Relaxed structures: Sr2Mn2O5

In Sr2Mn2O5, one Mn atom in 8 was replaced by Ti or Pb. All runs used one cell of 36 atoms, in which the atoms and the lattice relaxed.

Sr2Mn2O5 (Pbam), spin-polarized, not the ground state, relaxed in r2SCAN:
{"group": "Pbam", "cell": {"a": 5.523, "b": 10.837, "c": 3.8}, "sites": [["Mn", "4h", 0.2412, 0.3764, 0.5], ["O", "2b", 0, 0, 0.5], ["O", "4g", 0.206, 0.3983, 0], ["O", "4h", 0.0257, 0.7318, 0.5], ["Sr", "4g", 0.2158, 0.1335, 0]]}

Sr2Mn2O5 (Pbam), spin-polarized, not the ground state, relaxed in r2SCAN+rVV10:
{"group": "Pbam", "cell": {"a": 5.496, "b": 10.781, "c": 3.793}, "sites": [["Mn", "4h", 0.239, 0.377, 0.5], ["O", "2b", 0, 0, 0.5], ["O", "4g", 0.2047, 0.3985, 0], ["O", "4h", 0.0283, 0.7317, 0.5], ["Sr", "4g", 0.214, 0.134, 0]]}

Sr2Mn2O5 (Pbam), spin-polarized, not the ground state, relaxed in PBEsol0:
{"group": "Pbam", "cell": {"a": 5.472, "b": 10.683, "c": 3.765}, "sites": [["Mn", "4h", 0.2405, 0.3778, 0.5], ["O", "2b", 0, 0, 0.5], ["O", "4g", 0.2096, 0.3985, 0], ["O", "4h", 0.0268, 0.7281, 0.5], ["Sr", "4g", 0.2134, 0.1351, 0]]}

Sr2Mn2O5 (Pbam), spin-polarized, not the ground state, relaxed in HSE06:
{"group": "Pbam", "cell": {"a": 5.539, "b": 10.81, "c": 3.798}, "sites": [["Mn", "4h", 0.2424, 0.3772, 0.5], ["O", "2b", 0, 0, 0.5], ["O", "4g", 0.211, 0.3986, 0], ["O", "4h", 0.0249, 0.7275, 0.5], ["Sr", "4g", 0.2152, 0.1346, 0]]}

Ti substituting for Mn in Sr2Mn2O5 (Pbam), 1 in 8, spin-polarized, not the ground state, relaxed in r2SCAN:
36
Lattice="-5.5346 0.0013 -3.8547 5.5346 -0.0013 -3.8547 0.0027 -10.7912 0" pbc="T T T"
O 0.027 -10.761 -5.782
Mn -1.459 -9.473 -5.782
O 2.515 -8.237 -5.782
O -0.205 -7.798 -5.782
Ti 1.404 -6.817 -5.782
O 2.736 -5.391 -5.782
Mn -1.315 -4.071 -5.782
O 0.186 -2.918 -5.782
O -2.58 -2.49 -5.782
Mn 1.446 -1.33 -5.782
O -1.615 -9.641 -3.856
O 3.92 -9.642 -3.853
Sr -4.364 -9.41 -3.9
Sr -1.556 -6.829 -3.89
O 1.167 -6.515 -3.876
O -1.16 -4.288 -3.852
O 4.375 -4.29 -3.858
Sr -3.936 -3.916 -3.864
Sr -1.181 -1.457 -3.859
Sr 4.353 -1.458 -3.85
O -3.926 -1.133 -3.854
O 1.609 -1.135 -3.856
Sr 1.171 -9.412 -3.81
Sr 3.979 -6.83 -3.819
O -4.368 -6.514 -3.834
Sr 1.598 -3.917 -3.845
Mn -1.413 -9.467 -1.927
O 2.553 -8.323 -1.927
O -0.196 -7.835 -1.927
Mn 1.322 -6.716 -1.927
O 2.756 -5.415 -1.927
Mn -1.322 -4.065 -1.927
O 0.178 -2.925 -1.927
O -2.584 -2.47 -1.927
Mn 1.446 -1.347 -1.927
O 0.018 -0.007 -1.927

Ti substituting for Mn in Sr2Mn2O5 (Pbam), 1 in 8, spin-polarized, not the ground state, relaxed in PBEsol:
36
Lattice="-5.4849 -0.0047 -3.8222 5.4849 0.0047 -3.8222 -0.0089 -10.7271 0" pbc="T T T"
O 0.012 -10.696 -5.733
Mn -1.457 -9.418 -5.733
O 2.501 -8.185 -5.733
O -0.215 -7.78 -5.733
Ti 1.38 -6.768 -5.733
O 2.716 -5.354 -5.733
Mn -1.301 -4.05 -5.733
O 0.181 -2.878 -5.733
O -2.56 -2.499 -5.733
Mn 1.434 -1.319 -5.733
Sr -4.326 -9.362 -3.866
Sr -1.541 -6.786 -3.857
O -1.626 -9.591 -3.817
O 3.858 -9.587 -3.828
Sr 1.159 -9.357 -3.778
Sr 3.943 -6.781 -3.787
O -4.349 -6.475 -3.806
O 1.136 -6.47 -3.838
O -1.139 -4.266 -3.82
O 4.346 -4.261 -3.824
Sr -3.91 -3.899 -3.834
Sr 1.575 -3.894 -3.811
Sr -1.181 -1.444 -3.827
Sr 4.304 -1.439 -3.818
O -3.882 -1.128 -3.824
O 1.603 -1.123 -3.821
O -0.004 -10.726 -1.911
Mn -1.418 -9.412 -1.911
O 2.523 -8.25 -1.911
O -0.202 -7.82 -1.911
Mn 1.298 -6.671 -1.911
O 2.73 -5.378 -1.911
Mn -1.312 -4.044 -1.911
O 0.171 -2.884 -1.911
O -2.564 -2.48 -1.911
Mn 1.433 -1.335 -1.911

Ti substituting for Mn in Sr2Mn2O5 (Pbam), 1 in 8, spin-polarized, not the ground state, relaxed in r2SCAN+rVV10:
36
Lattice="-5.5071 0.0008 -3.846 5.5071 -0.0008 -3.846 0.0018 -10.7373 0" pbc="T T T"
O 0.026 -10.709 -5.769
Mn -1.465 -9.434 -5.769
O 2.492 -8.197 -5.769
O -0.217 -7.766 -5.769
Ti 1.383 -6.775 -5.769
O 2.726 -5.363 -5.769
Mn -1.295 -4.058 -5.769
O 0.199 -2.904 -5.769
O -2.553 -2.479 -5.769
Mn 1.451 -1.317 -5.769
Sr -4.349 -9.358 -3.889
Sr -1.559 -6.799 -3.88
O 1.148 -6.476 -3.867
Sr -3.906 -3.893 -3.856
Sr -1.168 -1.453 -3.85
O -1.619 -9.595 -3.848
O 3.888 -9.596 -3.844
Sr 1.158 -9.359 -3.803
Sr 3.949 -6.8 -3.812
O -4.359 -6.475 -3.825
O -1.147 -4.268 -3.844
O 4.36 -4.269 -3.849
Sr 1.601 -3.894 -3.836
Sr 4.34 -1.454 -3.842
O -3.897 -1.127 -3.845
O 1.61 -1.128 -3.847
Mn -1.419 -9.427 -1.923
O 2.528 -8.278 -1.923
O -0.208 -7.797 -1.923
Mn 1.302 -6.675 -1.923
O 2.743 -5.387 -1.923
Mn -1.303 -4.051 -1.923
O 0.191 -2.911 -1.923
O -2.557 -2.458 -1.923
Mn 1.451 -1.334 -1.923
O 0.018 -0.009 -1.923

Pb substituting for Mn in Sr2Mn2O5 (Pbam), 1 in 8, spin-polarized, not the ground state, relaxed in r2SCAN:
36
Lattice="-5.5433 -0.0516 -3.8821 5.5433 0.0516 -3.8821 -0.1015 -10.8262 0" pbc="T T T"
Mn -1.544 -9.524 -5.823
O 2.522 -8.406 -5.823
O -0.421 -8.142 -5.823
Pb 0.738 -6.192 -5.823
O -2.784 -5.428 -5.823
Mn -1.296 -4.105 -5.823
O 0.194 -2.931 -5.823
O -2.591 -2.499 -5.823
Mn 1.435 -1.326 -5.823
O -0.048 -0.066 -5.823
Sr 3.735 -6.87 -3.984
O -4.32 -6.732 -3.998
Sr -3.881 -3.888 -3.952
O -1.695 -9.754 -3.911
O 3.849 -9.703 -3.854
Sr -4.46 -9.404 -3.853
Sr 1.083 -9.353 -3.911
O -1.155 -4.272 -3.88
O 4.388 -4.221 -3.884
Sr -1.156 -1.463 -3.879
Sr 4.387 -1.411 -3.885
O -3.941 -1.174 -3.884
O 1.602 -1.122 -3.88
Sr -1.808 -6.922 -3.781
O 1.224 -6.681 -3.766
Sr 1.662 -3.837 -3.812
Mn -1.529 -9.511 -1.941
O 2.486 -8.441 -1.941
O -0.282 -7.904 -1.941
Mn 1.271 -6.776 -1.941
O -2.699 -5.343 -1.941
Mn -1.305 -4.054 -1.941
O 0.189 -2.893 -1.941
O -2.584 -2.465 -1.941
Mn 1.453 -1.286 -1.941
O 0.014 0 -1.941

Pb substituting for Mn in Sr2Mn2O5 (Pbam), 1 in 8, spin-polarized, not the ground state, relaxed in PBEsol:
36
Lattice="-5.4928 -0.052 -3.8532 5.4928 0.052 -3.8532 -0.102 -10.7561 0" pbc="T T T"
Mn -1.549 -9.469 -5.78
O 2.493 -8.335 -5.78
O -0.41 -8.09 -5.78
Pb 0.693 -6.129 -5.78
O -2.764 -5.389 -5.78
Mn -1.283 -4.077 -5.78
O 0.201 -2.89 -5.78
O -2.554 -2.51 -5.78
Mn 1.424 -1.323 -5.78
O -0.043 -0.072 -5.78
Sr 3.689 -6.832 -3.957
O -4.292 -6.687 -3.97
O -1.697 -9.697 -3.867
Sr 1.07 -9.295 -3.888
O -1.121 -4.249 -3.85
O 4.371 -4.197 -3.856
Sr -3.844 -3.864 -3.925
Sr 4.344 -1.393 -3.858
O -3.882 -1.171 -3.856
O 1.61 -1.119 -3.85
O 3.796 -9.645 -3.839
Sr -4.422 -9.347 -3.818
Sr 1.649 -3.812 -3.782
Sr -1.149 -1.445 -3.849
Sr -1.803 -6.884 -3.75
O 1.2 -6.635 -3.737
Mn -1.525 -9.448 -1.927
O 2.447 -8.348 -1.927
O -0.287 -7.873 -1.927
Mn 1.251 -6.733 -1.927
O -2.666 -5.31 -1.927
Mn -1.289 -4.028 -1.927
O 0.197 -2.849 -1.927
O -2.55 -2.479 -1.927
Mn 1.445 -1.279 -1.927
O 0.022 -0.001 -1.927

Pb substituting for Mn in Sr2Mn2O5 (Pbam), 1 in 8, spin-polarized, not the ground state, relaxed in r2SCAN+rVV10:
36
Lattice="-5.5116 -0.0512 -3.8753 5.5116 0.0512 -3.8753 -0.1008 -10.7646 0" pbc="T T T"
Mn -1.552 -9.478 -5.813
O 2.487 -8.347 -5.813
O -0.428 -8.09 -5.813
Pb 0.729 -6.156 -5.813
O -2.767 -5.397 -5.813
Mn -1.277 -4.087 -5.813
O 0.208 -2.915 -5.813
O -2.561 -2.484 -5.813
Mn 1.438 -1.312 -5.813
O -0.046 -0.065 -5.813
Sr 3.714 -6.836 -3.972
O -4.307 -6.685 -3.992
O -1.698 -9.698 -3.9
O 3.814 -9.647 -3.85
Sr 1.066 -9.297 -3.905
O -1.138 -4.251 -3.873
O 4.373 -4.2 -3.877
Sr -3.852 -3.87 -3.944
Sr -1.143 -1.457 -3.871
Sr 4.368 -1.406 -3.88
O -3.908 -1.165 -3.877
O 1.603 -1.114 -3.873
Sr -4.446 -9.349 -3.846
Sr -1.797 -6.887 -3.779
O 1.205 -6.634 -3.758
Sr 1.659 -3.819 -3.807
Mn -1.538 -9.46 -1.938
O 2.455 -8.389 -1.938
O -0.292 -7.86 -1.938
Mn 1.252 -6.728 -1.938
O -2.678 -5.321 -1.938
Mn -1.284 -4.04 -1.938
O 0.203 -2.877 -1.938
O -2.556 -2.454 -1.938
Mn 1.457 -1.272 -1.938
O 0.01 -0.001 -1.938

Pb substituting for Mn in Sr2Mn2O5 (Pbam), 1 in 8, spin-polarized, not the ground state, relaxed in PBEsol0:
36
Lattice="-5.5056 -0.0435 -3.8328 5.5056 0.0435 -3.8328 -0.0861 -10.7148 0" pbc="T T T"
Mn -1.511 -9.431 -5.749
O 2.519 -8.35 -5.749
O -0.422 -8.068 -5.749
Pb 0.757 -6.123 -5.749
O -2.764 -5.366 -5.749
Mn -1.29 -4.069 -5.749
O 0.186 -2.93 -5.749
O -2.584 -2.424 -5.749
Mn 1.426 -1.295 -5.749
O -0.049 -0.059 -5.749
O -1.655 -9.659 -3.874
Sr 1.084 -9.25 -3.86
Sr 3.719 -6.802 -3.932
O -4.25 -6.676 -3.938
Sr -3.844 -3.819 -3.896
O 3.851 -9.616 -3.792
Sr -4.421 -9.293 -3.806
O -1.163 -4.229 -3.829
O 4.343 -4.186 -3.836
Sr 1.661 -3.776 -3.769
Sr -1.138 -1.459 -3.83
Sr 4.367 -1.415 -3.836
O -3.935 -1.147 -3.832
O 1.571 -1.103 -3.834
Sr -1.787 -6.845 -3.733
O 1.256 -6.633 -3.727
O -0.076 -10.711 -1.916
Mn -1.499 -9.417 -1.916
O 2.494 -8.412 -1.916
O -0.265 -7.791 -1.916
Mn 1.279 -6.696 -1.916
O -2.677 -5.291 -1.916
Mn -1.292 -4.022 -1.916
O 0.188 -2.89 -1.916
O -2.573 -2.398 -1.916
Mn 1.439 -1.259 -1.916

Pb substituting for Mn in Sr2Mn2O5 (Pbam), 1 in 8, spin-polarized, not the ground state, relaxed in HSE06:
36
Lattice="-5.578 -0.0457 -3.8681 5.578 0.0457 -3.8681 -0.0904 -10.8376 0" pbc="T T T"
Mn -1.523 -9.532 -5.802
O 2.564 -8.463 -5.802
O -0.432 -8.156 -5.802
Pb 0.775 -6.197 -5.802
O -2.803 -5.425 -5.802
Mn -1.315 -4.111 -5.802
O 0.181 -2.972 -5.802
O -2.629 -2.445 -5.802
Mn 1.435 -1.315 -5.802
O -0.048 -0.061 -5.802
Sr 3.762 -6.875 -3.972
O -4.298 -6.758 -3.977
O -1.667 -9.773 -3.91
Sr 1.106 -9.359 -3.896
O -1.19 -4.278 -3.866
O 4.388 -4.232 -3.87
Sr -3.897 -3.861 -3.936
Sr -1.157 -1.47 -3.867
Sr 4.421 -1.424 -3.869
O -3.998 -1.164 -3.867
O 1.579 -1.118 -3.869
O 3.911 -9.727 -3.826
Sr -4.472 -9.405 -3.84
Sr -1.816 -6.92 -3.764
O 1.28 -6.713 -3.76
Sr 1.681 -3.815 -3.8
O -0.076 -10.833 -1.934
Mn -1.507 -9.522 -1.934
O 2.53 -8.522 -1.934
O -0.269 -7.869 -1.934
Mn 1.3 -6.78 -1.934
O -2.715 -5.343 -1.934
Mn -1.32 -4.059 -1.934
O 0.18 -2.931 -1.934
O -2.614 -2.415 -1.934
Mn 1.447 -1.278 -1.934
